Relaxed structures: Hf2Mn3Ir

Biaxial strain was applied to Hf2Mn3Ir in the (11-20) plane. Positive strain is tensile. Indices refer to the conventional cell of the ordered crystal (R-3m). On the cubic axes of the simpler crystal in which Mn and Ir aren't told apart, (11-20) is of the type {110}. The atoms and the rest of the lattice relaxed, so that the only stress is the imposed one.

Hf2Mn3Ir (R-3m), spin-polarized, not the ground state, relaxed in PBEsol (our DFT code):
{"group": "R-3m", "cell": {"a": 4.828, "c": 12.716}, "sites": [["Hf", "6c", 0, 0, 0.3793], ["Ir", "3a", 0, 0, 0], ["Mn", "9d", 0, 0.5, 0.5]]}

Hf2Mn3Ir (R-3m), spin-polarized, not the ground state, relaxed in optPBE-vdW (VASP) (doubtful):
{"group": "R-3m", "cell": {"a": 4.982, "c": 12.649}, "sites": [["Hf", "6c", 0, 0, 0.3768], ["Ir", "3a", 0, 0, 0], ["Mn", "9d", 0, 0.5, 0.5]]}

Hf2Mn3Ir (R-3m), spin-polarized, not the ground state, relaxed in HSEsol (our DFT code):
{"group": "R-3m", "cell": {"a": 5.165, "c": 12.713}, "sites": [["Hf", "6c", 0, 0, 0.3757], ["Ir", "3a", 0, 0, 0], ["Mn", "9d", 0, 0.5, 0.5]]}

Hf2Mn3Ir (R-3m), spin-polarized, not the ground state, relaxed in HSE06 (our DFT code):
{"group": "R-3m", "cell": {"a": 5.226, "c": 12.842}, "sites": [["Hf", "6c", 0, 0, 0.3759], ["Ir", "3a", 0, 0, 0], ["Mn", "9d", 0, 0.5, 0.5]]}

Hf2Mn3Ir (R-3m), -1% biaxial strain in the (11-20) plane, spin-polarized, not the ground state, relaxed in r2SCAN (our DFT code):
{"group": "C2/m", "cell": {"a": 8.819, "b": 5.17, "c": 5.101, "beta": 125.19}, "sites": [["Hf", "4i", 0.1251, 0.5, 0.8743], ["Ir", "2a", 0, 0, 0], ["Mn", "2c", 0, 0, 0.5], ["Mn", "4f", 0.25, 0.25, 0.5]]}

Hf2Mn3Ir (R-3m), -1% biaxial strain in the (11-20) plane, spin-polarized, not the ground state, relaxed in PBEsol (our DFT code) (doubtful):
{"group": "C2/m", "cell": {"a": 8.279, "b": 4.95, "c": 5.022, "beta": 123.33}, "sites": [["Hf", "4i", 0.1224, 0.5, 0.8664], ["Ir", "2a", 0, 0, 0], ["Mn", "2c", 0, 0, 0.5], ["Mn", "4f", 0.25, 0.25, 0.5]]}

Hf2Mn3Ir (R-3m), -1% biaxial strain in the (11-20) plane, spin-polarized, not the ground state, relaxed in optPBE-vdW (VASP) (doubtful):
{"group": "C2/m", "cell": {"a": 8.54, "b": 5.026, "c": 5.053, "beta": 124.29}, "sites": [["Hf", "4i", 0.1239, 0.5, 0.8705], ["Ir", "2a", 0, 0, 0], ["Mn", "2c", 0, 0, 0.5], ["Mn", "4f", 0.25, 0.25, 0.5]]}

Hf2Mn3Ir (R-3m), -1% biaxial strain in the (11-20) plane, spin-polarized, not the ground state, relaxed in HSEsol (our DFT code):
{"group": "C2/m", "cell": {"a": 8.856, "b": 5.197, "c": 5.13, "beta": 125.13}, "sites": [["Hf", "4i", 0.1248, 0.5, 0.8733], ["Ir", "2a", 0, 0, 0], ["Mn", "2c", 0, 0, 0.5], ["Mn", "4f", 0.25, 0.25, 0.5]]}

Hf2Mn3Ir (R-3m), -1% biaxial strain in the (11-20) plane, spin-polarized, not the ground state, relaxed in HSE06 (our DFT code):
{"group": "C2/m", "cell": {"a": 8.959, "b": 5.258, "c": 5.185, "beta": 125.17}, "sites": [["Hf", "4i", 0.1247, 0.5, 0.8727], ["Ir", "2a", 0, 0, 0], ["Mn", "2c", 0, 0, 0.5], ["Mn", "4f", 0.25, 0.25, 0.5]]}

Hf2Mn3Ir (R-3m), -2% biaxial strain in the (11-20) plane, spin-polarized, not the ground state, relaxed in r2SCAN (our DFT code):
{"group": "C2/m", "cell": {"a": 8.73, "b": 5.191, "c": 5.049, "beta": 125.19}, "sites": [["Hf", "4i", 0.1255, 0.5, 0.8746], ["Ir", "2a", 0, 0, 0], ["Mn", "2c", 0, 0, 0.5], ["Mn", "4f", 0.25, 0.25, 0.5]]}

Hf2Mn3Ir (R-3m), -2% biaxial strain in the (11-20) plane, spin-polarized, not the ground state, relaxed in PBEsol (our DFT code) (doubtful):
{"group": "C2/m", "cell": {"a": 8.196, "b": 4.993, "c": 4.972, "beta": 123.33}, "sites": [["Hf", "4i", 0.1228, 0.5, 0.8676], ["Ir", "2a", 0, 0, 0], ["Mn", "2c", 0, 0, 0.5], ["Mn", "4f", 0.25, 0.25, 0.5]]}

Hf2Mn3Ir (R-3m), -2% biaxial strain in the (11-20) plane, spin-polarized, not the ground state, relaxed in optPBE-vdW (VASP) (doubtful):
{"group": "C2/m", "cell": {"a": 8.454, "b": 5.07, "c": 5.002, "beta": 124.29}, "sites": [["Hf", "4i", 0.1244, 0.5, 0.8714], ["Ir", "2a", 0, 0, 0], ["Mn", "2c", 0, 0, 0.5], ["Mn", "4f", 0.25, 0.25, 0.5]]}

Hf2Mn3Ir (R-3m), -2% biaxial strain in the (11-20) plane, spin-polarized, not the ground state, relaxed in HSEsol (our DFT code):
{"group": "C2/m", "cell": {"a": 8.767, "b": 5.23, "c": 5.078, "beta": 125.13}, "sites": [["Hf", "4i", 0.1253, 0.5, 0.8738], ["Ir", "2a", 0, 0, 0], ["Mn", "2c", 0, 0, 0.5], ["Mn", "4f", 0.25, 0.25, 0.5]]}

Hf2Mn3Ir (R-3m), -2% biaxial strain in the (11-20) plane, spin-polarized, not the ground state, relaxed in HSE06 (our DFT code):
{"group": "C2/m", "cell": {"a": 8.869, "b": 5.293, "c": 5.133, "beta": 125.17}, "sites": [["Hf", "4i", 0.1252, 0.5, 0.8732], ["Ir", "2a", 0, 0, 0], ["Mn", "2c", 0, 0, 0.5], ["Mn", "4f", 0.25, 0.25, 0.5]]}

Hf2Mn3Ir (R-3m), -3% biaxial strain in the (11-20) plane, spin-polarized, not the ground state, relaxed in r2SCAN (our DFT code):
{"group": "C2/m", "cell": {"a": 8.641, "b": 5.175, "c": 4.998, "beta": 125.19}, "sites": [["Hf", "4i", 0.1256, 0.5, 0.8748], ["Ir", "2a", 0, 0, 0], ["Mn", "2c", 0, 0, 0.5], ["Mn", "4f", 0.25, 0.25, 0.5]]}

Hf2Mn3Ir (R-3m), -3% biaxial strain in the (11-20) plane, spin-polarized, not the ground state, relaxed in PBEsol (our DFT code) (doubtful):
{"group": "C2/m", "cell": {"a": 8.112, "b": 5.035, "c": 4.921, "beta": 123.33}, "sites": [["Hf", "4i", 0.1231, 0.5, 0.8686], ["Ir", "2a", 0, 0, 0], ["Mn", "2c", 0, 0, 0.5], ["Mn", "4f", 0.25, 0.25, 0.5]]}

Hf2Mn3Ir (R-3m), -3% biaxial strain in the (11-20) plane, spin-polarized, not the ground state, relaxed in optPBE-vdW (VASP) (doubtful):
{"group": "C2/m", "cell": {"a": 8.368, "b": 5.114, "c": 4.951, "beta": 124.29}, "sites": [["Hf", "4i", 0.1249, 0.5, 0.8722], ["Ir", "2a", 0, 0, 0], ["Mn", "2c", 0, 0, 0.5], ["Mn", "4f", 0.25, 0.25, 0.5]]}

Hf2Mn3Ir (R-3m), -3% biaxial strain in the (11-20) plane, spin-polarized, not the ground state, relaxed in HSEsol (our DFT code) (doubtful):
{"group": "C2/m", "cell": {"a": 8.677, "b": 5.266, "c": 5.027, "beta": 125.13}, "sites": [["Hf", "4i", 0.1258, 0.5, 0.8741], ["Ir", "2a", 0, 0, 0], ["Mn", "2c", 0, 0, 0.5], ["Mn", "4f", 0.25, 0.25, 0.5]]}

Hf2Mn3Ir (R-3m), -3% biaxial strain in the (11-20) plane, spin-polarized, not the ground state, relaxed in HSE06 (our DFT code) (doubtful):
{"group": "C2/m", "cell": {"a": 8.778, "b": 5.33, "c": 5.081, "beta": 125.17}, "sites": [["Hf", "4i", 0.1257, 0.5, 0.8737], ["Ir", "2a", 0, 0, 0], ["Mn", "2c", 0, 0, 0.5], ["Mn", "4f", 0.25, 0.25, 0.5]]}
